Li2NiGaF7 (Ima2)

The starting structure is that of Na2MgAlF7 (Ima2), with Mg replaced by Ni, Al replaced by Ga, and Na replaced by Li.

VASP relaxed the atoms and the lattice in PBE+U, with PBE PAW potentials (Li_sv, F, Ni_pv, Ga_d), a 520 eV cutoff, Gaussian smearing of 0.05 eV, U = 6.2 eV on Ni d and 4×4×4 k-points along the computed cell's own vectors. r2SCAN was run once at that geometry, with no U, from the same starting spins. The spins are collinear and spin–orbit coupling is left out, so no moment has an orbital part. An atom's moment is the part within a sphere round it, so the atoms' moments needn't add up to the cell's. In a test, such moments on V to Ni lay typically 0.2 to 0.4 μB from measured ordered moments. In a test, a search of spin orders like the one below ended with antiparallel spins for three in four known antiferromagnets, and with parallel ones for seven in eight ferromagnets.

Computing times, on virtual CPUs of a shared server
Method | k-points | Work | Runs | Total CPU time
PBE+U (VASP) | 4×4×4 | 1 cell of 22 atoms, relaxed | 5 | 3.5 h
r2SCAN (VASP) | 4×4×4 | 1 cell of 22 atoms, fixed geometry | 1 | 95 min
A total includes any relaxation, mostly from another method's geometry, and further runs for band edges, spin states, other properties or references, whose cells and meshes can differ.

The atoms moved far, or the cell changed much in shape, as it relaxed. So its bonds may not be those of the starting structure. The PBE+U formation energy is against the pure elements, each relaxed by the same method but with no U on Ni. It includes the fitted corrections of Wang et al. (2021) that the Materials Project uses: −0.462 eV for each F and −2.541 eV for each Ni. In a test on known compounds, such values lay typically 0.05 eV per atom from measured enthalpies, and over 0.18 in one case of ten. It doesn't show whether the crystal is stable against other compounds.

Property | Method and value
Net spin moment of the 22-atom cell | PBE+U gives 0.00 μB, r2SCAN gives 0.00 μB
Formation energy | PBE+U gives −2.860 eV/atom
Volume | PBE+U gives 12.09 Å³ per atom

In PBE+U the state given has antiparallel spins that cancel, and a gap at the computed k-points. Its spins started with sizes of 3 μB on Ni. The crystal was first relaxed from a start with parallel spins, and one other pattern of signs was then tried at that geometry. That lay 4 meV per atom of Ni below the first state, so it was relaxed in its turn and is the one given. The first had parallel spins, with a net moment of 4.00 μB for this cell. So small a difference leaves the true order open. The relaxation kept the symmetry of the atoms and their starting spins. Any distortions of under 0.02 Å were then averaged out.

The crystal is orthorhombic (Ima2). Its 22-atom cell in JSON:
{"lattice_angstrom": [[-5.2598, 3.3922, 3.7283], [5.2598, -3.3922, 3.7283], [5.2598, 3.3922, -3.7283]], "species": ["Li", "Li", "Li", "Li", "F", "F", "F", "F", "F", "F", "F", "F", "F", "F", "F", "F", "F", "F", "Ni", "Ni", "Ga", "Ga"], "fractional": [[0.9863, 0.0831, 0.4032], [0.6799, 0.5831, 0.5968], [0.9841, 0.9841, 0.0], [0.9841, 0.4841, 0.5], [0.5154, 0.9485, 0.3243], [0.6242, 0.191, 0.6757], [0.6242, 0.4485, 0.9332], [0.5154, 0.691, 0.0668], [0.1403, 0.5786, 0.3335], [0.245, 0.8068, 0.6665], [0.245, 0.0786, 0.9382], [0.1403, 0.3068, 0.0618], [0.004, 0.6332, 0.8708], [0.7624, 0.1332, 0.1292], [0.6545, 0.4587, 0.3396], [0.1191, 0.3149, 0.6604], [0.1191, 0.9587, 0.3042], [0.6545, 0.8149, 0.6958], [0.8875, 0.3843, 0.0032], [0.3811, 0.8843, 0.9968], [0.3917, 0.3917, 0.0], [0.3917, 0.8917, 0.5]]}

Spin moments in μB, in the same order of atoms:
PBE+U: 0.00 0.00 0.00 0.00 −0.02 0.02 0.02 −0.02 0.02 −0.02 −0.02 0.02 0.00 0.00 0.00 0.00 0.00 0.00 1.84 −1.84 0.00 0.00
r2SCAN: 0.00 0.00 0.00 0.00 −0.03 0.03 0.03 −0.03 0.03 −0.03 −0.03 0.03 0.00 0.00 0.00 0.00 0.00 0.00 1.76 −1.76 0.00 0.00